Relaxed structures from a DFT study of Ta on Ga's site in GaSb (F-43m)

They can include metastable forms and reference structures, such as a clean host or a free molecule. Learned potentials proposed many of the starting structures, and made any amorphous part.

A periodic cell (Ga26Sb27Ta, charge -3, net moment 1 μB), relaxed in HSE06:
54
Lattice="9.157 0 -9.157 0 9.157 -9.157 9.157 9.157 0" pbc="T T T"
Ga 15.207 15.251 -18.204
Sb 10.382 10.792 -17.089
Sb 16.779 17.028 -17.01
Sb 13.794 13.656 -16.668
Ga 12.047 9.441 -15.417
Ga 18.116 15.339 -15.378
Ga 12.24 15.231 -15.228
Ga 15.219 18.223 -15.221
Ga 15.282 12.145 -15.067
Sb 10.597 7.719 -13.903
Sb 7.602 10.732 -13.787
Sb 13.796 10.432 -13.676
Sb 10.806 13.651 -13.674
Sb 17.027 13.578 -13.626
Sb 13.833 16.639 -13.64
Ga 12.133 6.205 -12.348
Ga 9.124 9.173 -12.251
Ga 9.276 15.244 -12.253
Ga 12.405 12.14 -12.185
Ga 15.315 14.998 -12.159
Ga 12.259 18.216 -12.24
Sb 16.092 11.39 -11.388
Sb 10.683 4.64 -10.773
Sb 7.581 7.623 -10.732
Sb 13.682 7.551 -10.668
Sb 4.533 10.731 -10.705
Sb 10.676 10.694 -10.716
Sb 7.614 13.81 -10.697
Sb 10.465 17.027 -10.68
Sb 13.849 13.577 -10.444
Ta 17.629 9.832 -9.842
Ga 12.096 15.334 -9.345
Ga 9.111 6.087 -9.202
Ga 12.177 9.136 -9.175
Ga 6.068 9.171 -9.182
Ga 9.123 12.211 -9.187
Ga 12.195 3.179 -9.136
Ga 6.74 2.288 -8.587
Sb 4.411 7.723 -7.711
Sb 10.598 13.849 -7.712
Sb 7.537 4.642 -7.629
Sb 10.674 7.57 -7.641
Sb 7.601 10.693 -7.628
Sb 13.629 10.625 -7.521
Ga 5.966 6.208 -6.175
Ga 12.137 12.325 -6.17
Ga 9.176 3.181 -6.12
Ga 9.145 9.133 -6.131
Sb 10.802 10.615 -4.675
Sb 4.541 4.625 -4.614
Sb 7.658 7.541 -4.625
Ga 6.09 3.098 -3.066
Ga 0.579 2.282 -2.409
Ga 6.879 8.513 -2.279

A periodic cell (Ga26Sb27Ta, charge +2), relaxed in DD-RSH-CAM:
54
Lattice="9.157 0 -9.157 0 9.157 -9.157 9.157 9.157 0" pbc="T T T"
Sb 10.625 10.663 -16.861
Sb 13.721 13.727 -16.77
Sb 16.702 16.737 -16.689
Sb 10.704 13.727 -13.751
Sb 10.691 7.649 -13.72
Sb 7.647 10.686 -13.703
Sb 13.733 10.743 -13.738
Sb 16.772 13.729 -13.719
Sb 13.736 16.777 -13.734
Ga 6.115 6.119 -12.195
Ga 9.162 9.148 -12.189
Ga 12.191 12.212 -12.185
Sb 10.786 16.738 -10.76
Sb 10.683 4.605 -10.683
Sb 7.636 7.633 -10.677
Sb 13.724 7.648 -10.688
Sb 4.615 10.686 -10.673
Sb 10.68 10.681 -10.68
Sb 7.646 13.726 -10.671
Sb 13.749 13.729 -10.694
Sb 16.819 10.702 -10.638
Ga 9.156 6.114 -9.157
Ga 6.123 9.148 -9.151
Ga 12.19 9.147 -9.162
Ga 9.156 12.186 -9.157
Ta 9.133 18.158 -9.178
Ga 6.073 3.086 -9.091
Ga 3.104 6.066 -9.093
Sb 7.634 4.604 -7.628
Sb 4.595 7.648 -7.621
Sb 10.677 7.632 -7.636
Sb 7.633 10.681 -7.633
Sb 13.698 10.682 -7.64
Sb 10.668 13.72 -7.64
Ga 3.049 3.069 -6.1
Ga 9.112 3.079 -6.082
Ga 6.097 6.108 -6.089
Ga 12.201 6.121 -6.116
Ga 9.151 9.146 -6.123
Ga 3.075 9.157 -6.082
Ga 6.128 12.213 -6.123
Ga 6.054 0.089 -6.05
Ga 0.054 6.067 -6.049
Sb 4.577 4.579 -4.579
Sb 7.627 7.648 -4.587
Sb 10.668 10.681 -4.61
Ga 3.105 0.088 -3.102
Ga 0.054 3.083 -3.077
Ga 6.11 3.075 -3.053
Ga 3.066 6.108 -3.062
Ga 9.117 6.071 -3.099
Ga 6.079 9.157 -3.077
Ga 3.08 3.082 -0.056
Ga 6.06 6.07 -0.048

A periodic cell (Ga26Sb27Ta, charge +1, net moment 1 μB), relaxed in DD-RSH-CAM:
54
Lattice="9.157 0 -9.157 0 9.157 -9.157 9.157 9.157 0" pbc="T T T"
Sb 10.642 10.681 -16.832
Sb 13.703 13.716 -16.786
Sb 16.696 16.728 -16.741
Ga 12.217 9.175 -15.256
Sb 10.687 7.652 -13.736
Sb 7.645 10.683 -13.72
Sb 13.733 10.721 -13.735
Sb 10.687 13.733 -13.736
Sb 16.785 13.733 -13.733
Sb 13.737 16.793 -13.737
Ga 6.113 6.113 -12.204
Ga 9.162 9.151 -12.196
Ga 15.25 9.174 -12.214
Ga 12.202 12.215 -12.189
Sb 10.688 4.599 -10.685
Sb 7.634 7.633 -10.678
Sb 13.726 7.645 -10.69
Sb 4.603 10.695 -10.675
Sb 10.682 10.684 -10.679
Sb 16.818 10.703 -10.655
Sb 7.634 13.733 -10.669
Sb 13.762 13.721 -10.68
Sb 10.783 16.74 -10.723
Ga 9.157 6.106 -9.156
Ga 6.114 9.152 -9.154
Ga 12.2 9.152 -9.157
Ga 9.157 12.198 -9.155
Ta 9.14 18.183 -9.169
Ga 6.106 3.059 -9.125
Ga 3.107 6.073 -9.12
Sb 7.629 4.597 -7.625
Sb 4.591 7.647 -7.617
Sb 10.679 7.633 -7.634
Sb 7.632 10.684 -7.632
Sb 13.713 10.692 -7.638
Sb 10.681 13.729 -7.641
Ga 6.076 0.059 -6.08
Ga 3.046 3.061 -6.098
Ga 9.132 3.069 -6.091
Ga 0.036 6.088 -6.082
Ga 6.105 6.112 -6.089
Ga 12.202 6.113 -6.107
Ga 9.152 9.149 -6.114
Ga 6.114 12.215 -6.12
Sb 4.579 4.581 -4.577
Sb 7.628 7.65 -4.572
Sb 10.671 10.681 -4.595
Ga 3.089 0.061 -3.078
Ga 0.035 3.075 -3.067
Ga 6.115 3.064 -3.057
Ga 3.057 6.114 -3.063
Ga 9.131 6.091 -3.067
Ga 3.046 3.053 -0.026
Ga 6.048 6.067 -0.026

A periodic cell (Ga26Sb27Ta, net moment 2 μB), relaxed in DD-RSH-CAM:
54
Lattice="9.157 0 -9.157 0 9.157 -9.157 9.157 9.157 0" pbc="T T T"
Sb 10.691 10.701 -16.782
Sb 13.723 13.727 -16.788
Sb 16.73 16.728 -16.732
Ga 12.222 9.18 -15.249
Sb 10.69 7.644 -13.736
Sb 7.635 10.691 -13.731
Sb 13.735 10.714 -13.735
Sb 10.684 13.729 -13.747
Sb 16.789 13.732 -13.724
Sb 13.735 16.8 -13.735
Ga 6.105 6.11 -12.207
Ga 12.212 6.112 -12.211
Ga 9.157 9.156 -12.209
Ga 15.249 9.179 -12.22
Ga 12.203 12.216 -12.2
Sb 10.687 4.589 -10.686
Sb 7.632 7.634 -10.681
Sb 13.736 7.642 -10.688
Sb 4.585 10.691 -10.68
Sb 10.681 10.683 -10.682
Sb 16.776 10.709 -10.692
Sb 7.634 13.736 -10.681
Sb 13.746 13.73 -10.679
Sb 10.742 16.728 -10.736
Ga 9.157 6.103 -9.156
Ga 6.106 9.155 -9.156
Ga 12.209 9.155 -9.156
Ga 9.158 12.206 -9.156
Ta 9.151 18.235 -9.162
Ga 6.101 3.061 -9.144
Ga 3.079 6.086 -9.139
Sb 7.629 4.588 -7.625
Sb 4.58 7.643 -7.622
Sb 10.681 7.633 -7.632
Sb 7.632 10.683 -7.631
Sb 13.728 10.689 -7.633
Sb 10.681 13.735 -7.631
Ga 6.092 0.022 -6.09
Ga 3.051 3.057 -6.102
Ga 9.155 3.059 -6.103
Ga 0.012 6.087 -6.078
Ga 6.105 6.112 -6.099
Ga 12.21 6.109 -6.105
Ga 9.158 9.155 -6.103
Ga 6.114 12.216 -6.111
Sb 4.579 4.583 -4.578
Sb 7.627 7.642 -4.574
Sb 10.679 10.69 -4.582
Ga 3.066 0.022 -3.063
Ga 0.007 3.062 -3.054
Ga 6.107 3.057 -3.052
Ga 9.15 6.084 -3.077
Ga 3.054 3.058 -0.006
Ga 6.078 6.082 -0.011

A periodic cell (Ga26Sb27Ta, charge -1, net moment 3 μB), relaxed in DD-RSH-CAM:
54
Lattice="9.157 0 -9.157 0 9.157 -9.157 9.157 9.157 0" pbc="T T T"
Ga 12.223 12.211 -18.3
Ga 15.269 15.266 -18.295
Sb 13.732 13.742 -16.794
Sb 16.809 16.798 -16.825
Sb 10.781 10.723 -16.685
Ga 15.256 12.217 -15.259
Ga 12.217 15.259 -15.255
Ga 18.285 15.268 -15.276
Ga 15.279 18.295 -15.283
Ga 9.169 12.213 -15.245
Sb 10.674 7.619 -13.74
Sb 7.626 10.682 -13.741
Sb 13.73 10.695 -13.738
Sb 10.68 13.741 -13.739
Sb 16.796 13.735 -13.73
Sb 13.736 16.815 -13.735
Ga 12.202 6.099 -12.202
Ga 9.157 9.154 -12.213
Ga 6.11 12.205 -12.202
Ga 12.211 12.218 -12.212
Ga 18.289 12.193 -12.21
Ga 9.178 15.264 -12.204
Ga 15.254 15.255 -12.216
Ga 12.188 18.295 -12.192
Sb 10.678 4.559 -10.685
Sb 7.629 7.625 -10.684
Sb 13.742 7.625 -10.684
Sb 4.572 10.681 -10.687
Sb 10.683 10.687 -10.684
Sb 16.738 10.658 -10.737
Sb 13.741 13.736 -10.67
Sb 7.628 13.753 -10.686
Sb 10.645 16.796 -10.664
Ga 9.157 6.089 -9.156
Ga 6.1 9.154 -9.155
Ga 12.216 9.153 -9.159
Ga 9.155 12.221 -9.159
Ga 15.263 12.19 -9.18
Ga 12.192 15.268 -9.182
Ta 9.195 0.108 -9.121
Sb 7.627 4.559 -7.634
Sb 4.573 7.618 -7.638
Sb 10.682 7.627 -7.631
Sb 7.629 10.688 -7.63
Sb 13.739 10.685 -7.629
Sb 10.681 13.75 -7.63
Ga 6.112 6.1 -6.11
Ga 3.087 9.134 -6.068
Ga 9.154 9.153 -6.097
Ga 12.202 12.207 -6.111
Sb 4.578 4.576 -4.579
Sb 7.631 7.625 -4.569
Sb 10.684 10.684 -4.574
Ga 6.073 9.155 -3.084

A periodic cell (Ga26Sb27Ta, charge -2, net moment 2 μB), relaxed in DD-RSH-CAM:
54
Lattice="9.157 0 -9.157 0 9.157 -9.157 9.157 9.157 0" pbc="T T T"
Sb 16.97 16.773 -16.975
Sb 13.738 13.772 -16.776
Sb 10.807 10.8 -16.648
Ga 15.374 18.165 -15.385
Ga 15.253 12.215 -15.26
Ga 9.16 12.242 -15.206
Ga 12.254 15.299 -15.218
Sb 10.668 7.609 -13.751
Sb 7.604 10.649 -13.785
Sb 13.73 10.683 -13.738
Sb 10.698 13.776 -13.728
Sb 16.776 13.767 -13.74
Sb 13.74 16.919 -13.732
Ga 12.208 6.109 -12.201
Ga 9.149 9.159 -12.232
Ga 6.079 12.141 -12.231
Ga 12.212 12.216 -12.214
Ga 9.169 15.243 -12.173
Ga 15.22 15.294 -12.248
Ga 12.082 18.165 -12.102
Sb 16.726 10.726 -10.758
Sb 10.68 4.572 -10.682
Sb 7.622 7.63 -10.694
Sb 13.759 7.619 -10.67
Sb 4.524 10.647 -10.71
Sb 10.685 10.674 -10.688
Sb 7.596 13.697 -10.715
Sb 13.735 13.764 -10.688
Sb 10.485 16.776 -10.512
Ga 9.16 6.111 -9.153
Ga 6.08 9.158 -9.168
Ga 9.152 12.213 -9.161
Ga 15.237 12.215 -9.178
Ga 12.157 15.248 -9.186
Ta 9.202 0.265 -9.111
Ga 12.233 9.161 -9.149
Ga 3.098 12.233 -9.149
Ga 6.146 15.245 -9.135
Sb 4.557 7.608 -7.651
Sb 7.63 4.571 -7.634
Sb 10.694 7.635 -7.618
Sb 7.623 10.674 -7.631
Sb 13.784 10.659 -7.611
Sb 10.707 13.699 -7.609
Ga 6.108 6.11 -6.11
Ga 3.077 9.131 -6.08
Ga 9.161 9.162 -6.082
Ga 12.227 12.149 -6.089
Ga 9.137 15.244 -6.148
Sb 4.576 4.572 -4.581
Sb 7.638 7.619 -4.558
Sb 10.7 10.66 -4.533
Ga 6.086 9.157 -3.07
Ga 9.139 12.224 -3.085

A periodic cell (Ga26Sb27Ta, charge -4), relaxed in DD-RSH-CAM:
54
Lattice="9.157 0 -9.157 0 9.157 -9.157 9.157 9.157 0" pbc="T T T"
Ga 15.199 15.25 -18.202
Sb 10.379 10.799 -17.087
Sb 16.766 17.036 -17.014
Sb 13.794 13.659 -16.655
Ga 12.059 9.464 -15.407
Ga 18.067 15.341 -15.372
Ga 12.223 15.246 -15.243
Ga 15.19 18.218 -15.239
Ga 15.297 12.17 -15.03
Sb 10.593 7.724 -13.924
Sb 7.591 10.735 -13.812
Sb 10.821 13.651 -13.67
Sb 13.832 10.418 -13.644
Sb 17.077 13.578 -13.593
Sb 13.831 16.628 -13.643
Ga 12.113 6.201 -12.353
Ga 9.121 9.18 -12.265
Ga 9.278 15.238 -12.256
Ga 12.236 18.206 -12.269
Ga 12.446 12.16 -12.17
Ga 15.314 14.976 -12.164
Sb 16.105 11.319 -11.384
Sb 10.662 4.646 -10.779
Sb 13.661 7.542 -10.677
Sb 7.565 7.636 -10.746
Sb 4.497 10.733 -10.713
Sb 10.674 10.716 -10.734
Sb 7.598 13.81 -10.709
Sb 10.461 17.03 -10.687
Sb 13.888 13.574 -10.398
Ta 17.628 9.769 -9.841
Ga 12.106 15.329 -9.396
Ga 9.111 6.112 -9.201
Ga 6.05 9.18 -9.187
Ga 12.185 9.163 -9.186
Ga 9.124 12.225 -9.187
Ga 12.179 3.188 -9.114
Ga 6.87 2.222 -8.528
Sb 4.391 7.725 -7.715
Sb 10.592 13.883 -7.717
Sb 7.539 4.651 -7.64
Sb 10.671 7.609 -7.645
Sb 7.581 10.714 -7.634
Sb 13.653 10.671 -7.559
Ga 5.957 6.202 -6.192
Ga 12.121 12.326 -6.185
Ga 9.197 3.185 -6.125
Ga 9.129 9.157 -6.127
Sb 10.764 10.654 -4.657
Sb 4.532 4.621 -4.619
Sb 7.653 7.524 -4.649
Ga 6.076 3.08 -3.074
Ga 0.646 2.202 -2.281
Ga 6.879 8.466 -2.287

A periodic cell (Ga26Sb27Ta, charge -3, net moment 1 μB), relaxed in DD-RSH-CAM:
54
Lattice="9.157 0 -9.157 0 9.157 -9.157 9.157 9.157 0" pbc="T T T"
Ga 15.203 15.251 -18.197
Sb 10.366 10.797 -17.104
Sb 16.778 17.047 -17.025
Sb 13.804 13.644 -16.647
Ga 12.044 9.456 -15.42
Ga 18.099 15.342 -15.383
Ga 12.239 15.233 -15.229
Ga 15.215 18.218 -15.217
Ga 15.294 12.132 -15.034
Sb 10.596 7.72 -13.92
Sb 7.604 10.731 -13.792
Sb 13.82 10.387 -13.651
Sb 10.826 13.638 -13.663
Sb 17.073 13.551 -13.604
Sb 13.847 16.613 -13.626
Ga 12.131 6.212 -12.358
Ga 9.127 9.169 -12.256
Ga 9.284 15.245 -12.257
Ga 12.437 12.126 -12.173
Ga 12.262 18.21 -12.245
Ga 15.33 14.959 -12.144
Sb 16.084 11.396 -11.397
Sb 10.684 4.652 -10.78
Sb 7.573 7.626 -10.74
Sb 13.672 7.552 -10.668
Sb 4.527 10.73 -10.703
Sb 10.672 10.701 -10.724
Sb 7.613 13.82 -10.698
Sb 10.451 17.046 -10.681
Sb 13.871 13.55 -10.399
Ta 17.63 9.833 -9.84
Ga 12.091 15.336 -9.363
Ga 9.105 6.094 -9.208
Ga 12.167 9.143 -9.179
Ga 6.063 9.168 -9.18
Ga 9.12 12.214 -9.19
Ga 12.195 3.187 -9.135
Ga 6.723 2.303 -8.592
Sb 4.395 7.723 -7.713
Sb 10.591 13.861 -7.718
Sb 7.53 4.655 -7.63
Sb 10.672 7.569 -7.642
Sb 7.593 10.7 -7.633
Sb 13.618 10.627 -7.516
Ga 5.956 6.215 -6.177
Ga 12.133 12.343 -6.174
Ga 9.177 3.189 -6.12
Ga 9.139 9.142 -6.139
Sb 10.807 10.617 -4.686
Sb 4.548 4.621 -4.607
Sb 7.658 7.542 -4.635
Ga 6.096 3.092 -3.06
Ga 0.575 2.296 -2.424
Ga 6.869 8.515 -2.287
